Monoclinic HfCoIr2Si4 from first principles

This crystal was modelled from HfCoNi2Si4 (Pm; itself made from NiSi by substitution) by replacing Ni by Ir.

We optimised the atoms and lattice with plane-wave PBEsol in VASP, keeping the symmetry. For comparison we relaxed it with the machine-learned potential PET-OMat-S.

Computing times, on virtual CPUs of a shared server
Method | k-points | One run
PBEsol (VASP) | 7×10×7 | 3.3 min on 1 CPU
PET-OMat-S | n/a | under 1 s on 1 CPU
One run is the wall time to compute the 8-atom cell from scratch, at fixed geometry with those k-points, plus any analysis of its bands, orbitals and charges, which differs between methods.

The density of states is a broadened average over interpolated bands, and can be 20% or more from the value at the Fermi level itself. The properties listed below are for a state with no moment on Co.

data_HfCoIr2Si4
_symmetry_space_group_name_H-M 'Pm'
_symmetry_Int_Tables_number 6
_cell_length_a 5.491
_cell_length_b 3.673
_cell_length_c 5.754
_cell_angle_alpha 90
_cell_angle_beta 101.42
_cell_angle_gamma 90
loop_
_atom_site_label
_atom_site_fract_x
_atom_site_fract_y
_atom_site_fract_z
Si1 0.8965 0.5 0.313
Si2 0.1379 0 0.5865
Si3 0.2906 0.5 0.11
Si4 0.68 0 0.9181
Co1 0.0414 0 0.1733
Ir1 0.4333 0.5 0.7366
Ir2 0.94 0.5 0.7609
Hf1 0.5803 0 0.4016

At 0 K, PET-OMat-S finds it unstable, with imaginary vibration in a supercell of 64 atoms (down to 43i cm⁻¹).

Property | Method and value
Formation energy (eV/atom) | PBEsol gives −0.628, PET-OMat-S gives −0.543
Volume per atom (Å³) | PBEsol gives 14.22, PET-OMat-S gives 14.63
Bulk modulus (GPa) | PET-OMat-S gives 135
Density of states at E_F (states/eV per atom) | PBEsol gives 0.37

It has no band gap in PBEsol.